Relaxed structures: SrRuSi3

Films of SrRuSi3 with (100) faces were cut to different thicknesses. Each has the bulk's composition, and bare surfaces. Indices refer to the conventional cell of the ordered crystal (I4mm). The in-plane lattice was held at the bulk's, and all atoms relaxed.

The (100) surface of SrRuSi3 (I4mm), 4.2 Å film, relaxed in r2SCAN:
10
Lattice="10.1407 0 0 0 4.2309 0 0 0 15.1013" pbc="T T F"
Sr 5.184 2.115 6.252
Si 2.514 0 6.54
Si 7.757 0 6.541
Ru 1.453 2.115 6.575
Si 9.198 2.115 6.671
Si 4.128 0 8.43
Ru 6.524 0 8.526
Si 2.686 2.115 8.56
Si 7.584 2.115 8.561
Sr 0.113 0 8.849

The (100) surface of SrRuSi3 (I4mm), 4.2 Å film, relaxed in PBEsol:
10
Lattice="10.0765 0 0 0 4.202 0 0 0 15.1013" pbc="T T F"
Sr 5.144 2.101 6.299
Si 2.506 0 6.546
Si 7.704 0 6.544
Ru 1.445 2.101 6.567
Si 9.142 2.101 6.647
Si 4.103 0 8.454
Ru 6.483 0 8.534
Si 2.666 2.101 8.557
Si 7.544 2.101 8.556
Sr 0.105 0 8.802

The (100) surface of SrRuSi3 (I4mm), 6.3 Å film, relaxed in r2SCAN:
15
Lattice="10.1407 0 0 0 4.2309 0 0 0 17.2025" pbc="T T F"
Sr 5.13 2.115 6.381
Ru 1.513 2.115 6.496
Si 2.578 0 6.597
Si 7.754 0 6.571
Si 9.181 2.115 6.552
Sr 0.049 0 8.601
Si 4.113 0 8.601
Ru 6.553 0 8.601
Si 2.449 2.115 8.601
Si 7.771 2.115 8.601
Si 2.578 0 10.605
Si 7.754 0 10.631
Ru 1.513 2.115 10.707
Si 9.181 2.115 10.651
Sr 5.13 2.115 10.821

The (100) surface of SrRuSi3 (I4mm), 6.3 Å film, relaxed in PBEsol:
15
Lattice="10.0765 0 0 0 4.202 0 0 0 17.2025" pbc="T T F"
Sr 5.086 2.101 6.425
Ru 1.499 2.101 6.496
Si 2.558 0 6.605
Si 7.715 0 6.589
Si 9.142 2.101 6.554
Sr 0.046 0 8.601
Si 4.088 0 8.601
Ru 6.5 0 8.601
Si 2.433 2.101 8.601
Si 7.719 2.101 8.601
Si 2.558 0 10.598
Si 7.715 0 10.613
Si 9.142 2.101 10.648
Ru 1.499 2.101 10.707
Sr 5.086 2.101 10.778

The (100) surface of SrRuSi3 (I4mm), 8.4 Å film, relaxed in r2SCAN:
20
Lattice="10.1407 0 0 0 4.2309 0 0 0 19.3038" pbc="T T F"
Sr 5.111 2.115 6.385
Si 7.838 0 6.545
Ru 1.526 2.115 6.514
Si 9.244 2.115 6.571
Si 2.544 0 6.67
Ru 6.552 0 8.515
Si 4.11 0 8.612
Si 2.499 2.115 8.625
Si 7.699 2.115 8.608
Sr 0.017 0 8.66
Sr 5.087 2.115 10.644
Si 2.629 0 10.696
Si 7.569 0 10.679
Si 9.181 2.115 10.691
Ru 1.481 2.115 10.788
Si 7.615 2.115 12.634
Si 4.174 0 12.732
Ru 6.597 0 12.79
Si 2.768 2.115 12.758
Sr 0.04 0 12.919

The (100) surface of SrRuSi3 (I4mm), 8.4 Å film, relaxed in PBEsol:
20
Lattice="10.0765 0 0 0 4.202 0 0 0 19.3038" pbc="T T F"
Sr 5.065 2.101 6.436
Ru 1.517 2.101 6.521
Si 7.792 0 6.556
Si 9.201 2.101 6.577
Si 2.526 0 6.689
Ru 6.504 0 8.517
Si 4.093 0 8.632
Si 2.485 2.101 8.634
Si 7.647 2.101 8.615
Sr 0.012 0 8.66
Sr 5.05 2.101 10.644
Si 2.609 0 10.689
Si 7.523 0 10.67
Si 9.131 2.101 10.672
Ru 1.465 2.101 10.786
Si 7.565 2.101 12.615
Si 4.163 0 12.727
Si 2.754 2.101 12.748
Ru 6.555 0 12.782
Sr 0.027 0 12.867
